Relaxed structures: Zr2VN3

In Zr2VN3, a fraction x of the V atoms was replaced by W. Every composition used one cell of 12 atoms with 2 of these sites, and the atoms and the lattice relaxed.

Zr2VN3 (C2/m), spin-polarized, relaxed in r2SCAN:
{"group": "C2/m", "cell": {"a": 5.522, "b": 9.433, "c": 3.208, "beta": 125.5}, "sites": [["N", "2a", 0, 0, 0], ["N", "4g", 0, 0.3356, 0], ["V", "2d", 0, 0.5, 0.5], ["Zr", "4h", 0, 0.1634, 0.5]]}

Zr2VN3 (C2/m), spin-polarized, relaxed in PBEsol:
{"group": "C2/m", "cell": {"a": 5.45, "b": 9.328, "c": 3.129, "beta": 125.01}, "sites": [["N", "2a", 0, 0, 0], ["N", "4g", 0, 0.3406, 0], ["V", "2d", 0, 0.5, 0.5], ["Zr", "4h", 0, 0.1644, 0.5]]}

Zr2VN3 (started in C2/m), spin-polarized, relaxed in r2SCAN+rVV10:
{"group": "Immm", "cell": {"a": 3.199, "b": 4.487, "c": 9.41}, "sites": [["N", "2a", 0, 0, 0], ["N", "4i", 0, 0, 0.3361], ["V", "2d", 0, 0.5, 0], ["Zr", "4j", 0, 0.5, 0.3365]]}

Zr2VN3 (C2/m), spin-polarized, relaxed in HSE06:
{"group": "C2/m", "cell": {"a": 5.498, "b": 9.439, "c": 3.195, "beta": 125.52}, "sites": [["N", "2a", 0, 0, 0], ["N", "4g", 0, 0.3332, 0], ["V", "2d", 0, 0.5, 0.5], ["Zr", "4h", 0, 0.1628, 0.5]]}

Zr2VN3 (C2/m), spin-polarized, relaxed in HISS:
{"group": "C2/m", "cell": {"a": 5.489, "b": 9.505, "c": 3.191, "beta": 125.52}, "sites": [["N", "2a", 0, 0, 0], ["N", "4g", 0, 0.3312, 0], ["V", "2d", 0, 0.5, 0.5], ["Zr", "4h", 0, 0.1616, 0.5]]}

Zr4VWN6 (C2/m), spin-polarized, not the ground state, unstable to distortion according to a learned potential, relaxed in PBEsol:
{"group": "C2/m", "cell": {"a": 5.46, "b": 9.394, "c": 5.46, "beta": 109.78}, "sites": [["N", "4i", 0.2464, 0, 0.255], ["N", "8j", 0.2465, 0.1613, 0.7473], ["V", "2c", 0, 0, 0.5], ["W", "2b", 0, 0.5, 0], ["Zr", "4g", 0, 0.163, 0], ["Zr", "4h", 0, 0.3354, 0.5]]}

Zr4VWN6 (C2/m), spin-polarized, not the ground state, unstable to distortion according to a learned potential, relaxed in r2SCAN+rVV10:
{"group": "C2/m", "cell": {"a": 5.499, "b": 9.484, "c": 5.503, "beta": 109.58}, "sites": [["N", "4i", 0.2456, 0, 0.2582], ["N", "8j", 0.2474, 0.165, 0.7492], ["V", "2c", 0, 0, 0.5], ["W", "2b", 0, 0.5, 0], ["Zr", "4g", 0, 0.1603, 0], ["Zr", "4h", 0, 0.3373, 0.5]]}

Zr4VWN6 (C2/m), spin-polarized, not the ground state, unstable to distortion according to a learned potential, relaxed in HSE06:
{"group": "C2/m", "cell": {"a": 5.485, "b": 9.485, "c": 5.491, "beta": 109.47}, "sites": [["N", "4i", 0.2456, 0, 0.2589], ["N", "8j", 0.248, 0.1673, 0.7502], ["V", "2c", 0, 0, 0.5], ["W", "2b", 0, 0.5, 0], ["Zr", "4g", 0, 0.1594, 0], ["Zr", "4h", 0, 0.3383, 0.5]]}

Zr4VWN6 (C2/m), spin-polarized, not the ground state, unstable to distortion according to a learned potential, relaxed in HISS:
{"group": "C2/m", "cell": {"a": 5.477, "b": 9.487, "c": 5.483, "beta": 109.31}, "sites": [["N", "4i", 0.2452, 0, 0.2593], ["N", "8j", 0.2481, 0.1691, 0.7502], ["V", "2c", 0, 0, 0.5], ["W", "2b", 0, 0.5, 0], ["Zr", "4g", 0, 0.1591, 0], ["Zr", "4h", 0, 0.339, 0.5]]}

Zr2WN3 (C2/m), relaxed in r2SCAN:
{"group": "C2/m", "cell": {"a": 5.499, "b": 9.584, "c": 3.154, "beta": 124.98}, "sites": [["N", "2a", 0, 0, 0], ["N", "4g", 0, 0.3335, 0], ["W", "2d", 0, 0.5, 0.5], ["Zr", "4h", 0, 0.1601, 0.5]]}

Zr2WN3 (C2/m), relaxed in PBEsol:
{"group": "C2/m", "cell": {"a": 5.463, "b": 9.482, "c": 3.138, "beta": 125.0}, "sites": [["N", "2a", 0, 0, 0], ["N", "4g", 0, 0.3363, 0], ["W", "2d", 0, 0.5, 0.5], ["Zr", "4h", 0, 0.1627, 0.5]]}

Zr2WN3 (C2/m), relaxed in r2SCAN+rVV10:
{"group": "C2/m", "cell": {"a": 5.489, "b": 9.557, "c": 3.148, "beta": 124.98}, "sites": [["N", "2a", 0, 0, 0], ["N", "4g", 0, 0.3337, 0], ["W", "2d", 0, 0.5, 0.5], ["Zr", "4h", 0, 0.1605, 0.5]]}

Zr2WN3 (C2/m), relaxed in HSE06:
{"group": "C2/m", "cell": {"a": 5.471, "b": 9.542, "c": 3.134, "beta": 124.93}, "sites": [["N", "2a", 0, 0, 0], ["N", "4g", 0, 0.332, 0], ["W", "2d", 0, 0.5, 0.5], ["Zr", "4h", 0, 0.159, 0.5]]}
